Relaxed structures: RuNi3Si4

One point defect at a time was put into RuNi3Si4: Si vacancy (next to 6 Ni, 1 Ru and 6 Si); Si vacancy (next to 5 Ni, 2 Ru and 6 Si); Ni-on-Si antisite (next to 5 Ni, 2 Ru and 6 Si). The perfect cell has 32 atoms. Its lattice was held, and the atoms relaxed.

RuNi3Si4 (R3), relaxed in r2SCAN:
{"group": "R3", "cell": {"a": 6.356, "c": 7.905}, "sites": [["Ni", "9b", 0.106, 0.6983, 0.5502], ["Ru", "3a", 0, 0, 0.3555], ["Si", "3a", 0, 0, 0.6593], ["Si", "9b", 0.0337, 0.2654, 0.1115]]}

A neutral Si vacancy (next to 6 Ni, 1 Ru and 6 Si) in RuNi3Si4 (R3), 32-atom cell, relaxed in r2SCAN:
{"group": "R3", "cell": {"a": 12.711, "c": 7.905}, "sites": [["Ni", "9b", 0.015, 0.6309, 0.883], ["Ni", "9b", 0.0172, 0.1318, 0.8889], ["Ni", "9b", 0.0385, 0.2196, 0.2178], ["Ni", "9b", 0.1771, 0.4569, 0.2077], ["Ru", "3a", 0, 0, 0.3491], ["Ru", "9b", 0.0008, 0.5006, 0.3573], ["Si", "9b", 0.0024, 0.5031, 0.659], ["Si", "9b", 0.0489, 0.8553, 0.4544], ["Si", "9b", 0.0552, 0.3545, 0.4442], ["Si", "9b", 0.1319, 0.1133, 0.1112], ["Si", "9b", 0.1563, 0.7011, 0.4405]]}

A neutral Si vacancy (next to 6 Ni, 1 Ru and 6 Si) in RuNi3Si4 (R3), 32-atom cell, relaxed in PBEsol:
{"group": "R3", "cell": {"a": 12.71, "c": 7.9}, "sites": [["Ni", "9b", 0.015, 0.6309, 0.8828], ["Ni", "9b", 0.0174, 0.1317, 0.888], ["Ni", "9b", 0.0384, 0.2197, 0.2178], ["Ni", "9b", 0.1774, 0.4574, 0.2082], ["Ru", "3a", 0, 0, 0.3488], ["Ru", "9b", 0.0005, 0.5005, 0.3568], ["Si", "9b", 0.0022, 0.5028, 0.6589], ["Si", "9b", 0.0491, 0.8558, 0.4549], ["Si", "9b", 0.055, 0.3547, 0.4446], ["Si", "9b", 0.1321, 0.1132, 0.1113], ["Si", "9b", 0.156, 0.7008, 0.4406]]}

A neutral Si vacancy (next to 5 Ni, 2 Ru and 6 Si) in RuNi3Si4 (R3), 32-atom cell, relaxed in r2SCAN:
31
Lattice="-6.3556 -3.6694 2.6351 0 -7.3388 -2.6351 6.3556 -3.6694 2.6351" pbc="T T T"
Si 1.599 -7.518 -1.659
Si 0.024 -3.698 -0.055
Si -3.192 -9.164 -0.032
Si 3.132 -9.066 -0.039
Ru -0.055 -7.356 0.14
Si 1.569 -11.211 0.886
Si 5.739 -9.556 0.878
Si -0.595 -9.539 0.879
Si -4.15 -6.769 0.902
Si 4.646 -5.76 0.904
Si -1.594 -5.714 0.9
Si 2.565 -4.13 0.899
Si -0.953 -1.238 0.881
Ni -2.492 -10.603 1.644
Ni 3.78 -10.537 1.707
Ni -4.727 -8.981 1.675
Ni 1.627 -9.038 1.715
Ni -2.267 -7.938 1.721
Ni 4.1 -7.92 1.723
Ni 0.606 -5.06 1.737
Ni -1.543 -3.517 1.688
Ni 0.914 -2.421 1.706
Si 0.119 -7.316 2.513
Ru -0.027 -11.003 2.827
Ru -3.19 -5.528 2.829
Ru 3.214 -5.477 2.894
Si 2.567 -7.703 3.46
Si -0.965 -4.944 3.514
Ni -1.509 -7.199 4.283
Ni 0.91 -6.08 4.335
Ni 0.636 -8.741 4.363

A neutral Si vacancy (next to 5 Ni, 2 Ru and 6 Si) in RuNi3Si4 (R3), 32-atom cell, relaxed in PBEsol:
31
Lattice="-6.3548 -3.669 2.6333 0 -7.3379 -2.6333 6.3548 -3.669 2.6333" pbc="T T T"
Si 1.603 -7.518 -1.656
Si 0.019 -3.694 -0.056
Si -3.191 -9.162 -0.033
Si 3.129 -9.064 -0.039
Ru -0.05 -7.353 0.135
Si 1.568 -11.212 0.885
Si 5.739 -9.552 0.88
Si -0.593 -9.532 0.883
Si -4.152 -6.768 0.903
Si 4.644 -5.764 0.902
Si -1.593 -5.716 0.9
Si 2.567 -4.128 0.903
Si -0.957 -1.238 0.882
Ni -2.492 -10.603 1.643
Ni 3.779 -10.538 1.705
Ni -4.725 -8.98 1.682
Ni 1.627 -9.034 1.715
Ni -2.263 -7.935 1.718
Ni 4.098 -7.918 1.722
Ni 0.606 -5.065 1.73
Ni -1.544 -3.515 1.689
Ni 0.915 -2.421 1.704
Si 0.119 -7.317 2.509
Ru -0.025 -11.003 2.822
Ru -3.191 -5.528 2.824
Ru 3.212 -5.477 2.889
Si 2.568 -7.698 3.461
Si -0.967 -4.945 3.512
Ni -1.51 -7.198 4.279
Ni 0.912 -6.081 4.333
Ni 0.634 -8.741 4.359

A neutral Ni-on-Si antisite (next to 5 Ni, 2 Ru and 6 Si) in RuNi3Si4 (R3), 32-atom cell, relaxed in r2SCAN:
32
Lattice="-6.3556 -3.6694 2.6351 0 -7.3388 -2.6351 6.3556 -3.6694 2.6351" pbc="T T T"
Si 1.63 -7.506 -1.622
Si 0.015 -3.667 -0.054
Si -3.205 -9.131 -0.046
Si 3.077 -8.934 0.013
Ru -0.077 -7.35 0.134
Ni 2.335 -6.767 0.797
Si 1.565 -11.19 0.879
Si 5.702 -9.566 0.854
Si -0.571 -9.529 0.873
Si -4.161 -6.76 0.925
Si 4.569 -5.824 0.854
Si -1.613 -5.74 0.948
Si 2.554 -4.171 0.893
Si -0.948 -1.227 0.856
Ni -2.423 -10.594 1.507
Ni -4.786 -8.945 1.621
Ni 3.764 -10.53 1.701
Ni -2.28 -7.93 1.706
Ni -5.682 -5.063 1.729
Ni 0.59 -5.071 1.745
Ni -1.544 -3.532 1.691
Ni 0.897 -2.427 1.7
Ni 1.607 -9.049 1.778
Ni 4.187 -7.966 1.845
Si 0.151 -7.31 2.511
Ru -0.04 -11.006 2.828
Ru -3.2 -5.565 2.883
Ru 3.21 -5.457 2.911
Si 2.577 -7.687 3.496
Si -0.971 -4.986 3.52
Ni -1.486 -7.274 4.234
Ni 0.911 -6.079 4.356

A neutral Ni-on-Si antisite (next to 5 Ni, 2 Ru and 6 Si) in RuNi3Si4 (R3), 32-atom cell, relaxed in PBEsol:
32
Lattice="-6.3548 -3.669 2.6333 0 -7.3379 -2.6333 6.3548 -3.669 2.6333" pbc="T T T"
Si 1.63 -7.504 -1.624
Si 0.012 -3.667 -0.055
Si -3.198 -9.129 -0.047
Si 3.084 -8.944 0.012
Ru -0.074 -7.349 0.129
Ni 2.329 -6.768 0.803
Si 1.566 -11.191 0.878
Si 5.705 -9.561 0.858
Si -0.57 -9.524 0.876
Si -4.161 -6.758 0.925
Si 4.573 -5.824 0.856
Si -1.612 -5.741 0.945
Si 2.553 -4.164 0.9
Si -0.951 -1.231 0.858
Ni -2.424 -10.596 1.509
Ni -4.781 -8.941 1.624
Ni 3.764 -10.532 1.696
Ni -2.274 -7.926 1.709
Ni -5.686 -5.064 1.724
Ni 0.588 -5.076 1.742
Ni -1.546 -3.53 1.691
Ni 0.899 -2.428 1.697
Ni 1.609 -9.046 1.777
Ni 4.186 -7.964 1.841
Si 0.142 -7.316 2.507
Ru -0.037 -11.004 2.822
Ru -3.202 -5.562 2.875
Ru 3.209 -5.457 2.904
Si 2.576 -7.682 3.495
Si -0.974 -4.985 3.519
Ni -1.492 -7.265 4.236
Ni 0.912 -6.079 4.351
